Relaxed structures: Cu2ZnZrSe4

Shear strain was applied to Cu2ZnZrSe4 between [001] and [100]. The strain is the decrease of the right angle between them, in hundredths of a radian. Only the atoms relaxed in the strained cells.

Cu2ZnZrSe4 (I-42m), relaxed in LDA (CP2K):
{"group": "I-42m", "cell": {"a": 5.65, "c": 11.049}, "sites": [["Cu", "4d", 0, 0.5, 0.25], ["Se", "8i", 0.2421, 0.2421, 0.8671], ["Zn", "2a", 0, 0, 0], ["Zr", "2b", 0, 0, 0.5]]}

Cu2ZnZrSe4 (I-42m), +1.5% shear strain between [001] and [100], relaxed in r2SCAN (our DFT code):
{"group": "C2", "cell": {"a": 12.516, "b": 5.741, "c": 5.741, "beta": 116.44}, "sites": [["Cu", "4c", 0.25, 0.5004, 0.2519], ["Se", "4c", 0.131, 0.241, 0.3746], ["Se", "4c", 0.1326, 0.756, 0.8911], ["Zn", "2a", 0, 0.0011, 0], ["Zr", "2b", 0, 0.5041, 0.5]]}

Cu2ZnZrSe4 (I-42m), +1.5% shear strain between [001] and [100], relaxed in PBEsol (our DFT code):
{"group": "C2", "cell": {"a": 12.388, "b": 5.695, "c": 5.695, "beta": 116.51}, "sites": [["Cu", "4c", 0.2499, 0.4998, 0.2524], ["Se", "4c", 0.1321, 0.2405, 0.3758], ["Se", "4c", 0.1343, 0.7564, 0.8937], ["Zn", "2a", 0, 0.0012, 0], ["Zr", "2b", 0, 0.5054, 0.5]]}

Cu2ZnZrSe4 (I-42m), +1.5% shear strain between [001] and [100], relaxed in LDA (CP2K):
{"group": "C2", "cell": {"a": 12.334, "b": 5.65, "c": 5.65, "beta": 116.4}, "sites": [["Cu", "4c", 0.2499, 0.4998, 0.2523], ["Se", "4c", 0.1318, 0.2405, 0.3755], ["Se", "4c", 0.134, 0.7564, 0.8934], ["Zn", "2a", 0, 0.0012, 0], ["Zr", "2b", 0, 0.5054, 0.5]]}

Cu2ZnZrSe4 (I-42m), +3% shear strain between [001] and [100], relaxed in r2SCAN (our DFT code):
{"group": "C2", "cell": {"a": 12.439, "b": 5.741, "c": 5.742, "beta": 115.76}, "sites": [["Cu", "4c", 0.2498, 0.5014, 0.2533], ["Se", "4c", 0.1304, 0.2394, 0.3745], ["Se", "4c", 0.1333, 0.7546, 0.892], ["Zn", "2a", 0, 0.0018, 0], ["Zr", "2b", 0, 0.5074, 0.5]]}

Cu2ZnZrSe4 (I-42m), +3% shear strain between [001] and [100], relaxed in PBEsol (our DFT code):
{"group": "C2", "cell": {"a": 12.313, "b": 5.695, "c": 5.695, "beta": 115.82}, "sites": [["Cu", "4c", 0.2496, 0.4998, 0.2545], ["Se", "4c", 0.1309, 0.2389, 0.3764], ["Se", "4c", 0.1353, 0.755, 0.8958], ["Zn", "2a", 0, 0.0022, 0], ["Zr", "2b", 0, 0.5105, 0.5]]}

Cu2ZnZrSe4 (I-42m), +3% shear strain between [001] and [100], relaxed in LDA (CP2K):
{"group": "C2", "cell": {"a": 12.259, "b": 5.65, "c": 5.651, "beta": 115.72}, "sites": [["Cu", "4c", 0.2496, 0.5, 0.2543], ["Se", "4c", 0.1307, 0.2388, 0.3761], ["Se", "4c", 0.1349, 0.755, 0.8953], ["Zn", "2a", 0, 0.0023, 0], ["Zr", "2b", 0, 0.5102, 0.5]]}

Cu2ZnZrSe4 (I-42m), +4.5% shear strain between [001] and [100], relaxed in r2SCAN (our DFT code):
{"group": "C2", "cell": {"a": 12.363, "b": 5.741, "c": 5.742, "beta": 115.07}, "sites": [["Cu", "4c", 0.2495, 0.5022, 0.2547], ["Se", "4c", 0.1297, 0.2379, 0.3747], ["Se", "4c", 0.1339, 0.7531, 0.8929], ["Zn", "2a", 0, 0.0027, 0], ["Zr", "2b", 0, 0.5108, 0.5]]}

Cu2ZnZrSe4 (I-42m), +4.5% shear strain between [001] and [100], relaxed in PBEsol (our DFT code):
{"group": "C2", "cell": {"a": 12.237, "b": 5.695, "c": 5.696, "beta": 115.13}, "sites": [["Cu", "4c", 0.2492, 0.5002, 0.2563], ["Se", "4c", 0.1299, 0.2372, 0.3768], ["Se", "4c", 0.1361, 0.7535, 0.8972], ["Zn", "2a", 0, 0.0031, 0], ["Zr", "2b", 0, 0.515, 0.5]]}

Cu2ZnZrSe4 (I-42m), +4.5% shear strain between [001] and [100], relaxed in LDA (CP2K):
{"group": "C2", "cell": {"a": 12.184, "b": 5.65, "c": 5.651, "beta": 115.03}, "sites": [["Cu", "4c", 0.2491, 0.5004, 0.2561], ["Se", "4c", 0.1297, 0.237, 0.3765], ["Se", "4c", 0.1358, 0.7535, 0.8968], ["Zn", "2a", 0, 0.0033, 0], ["Zr", "2b", 0, 0.5147, 0.5]]}
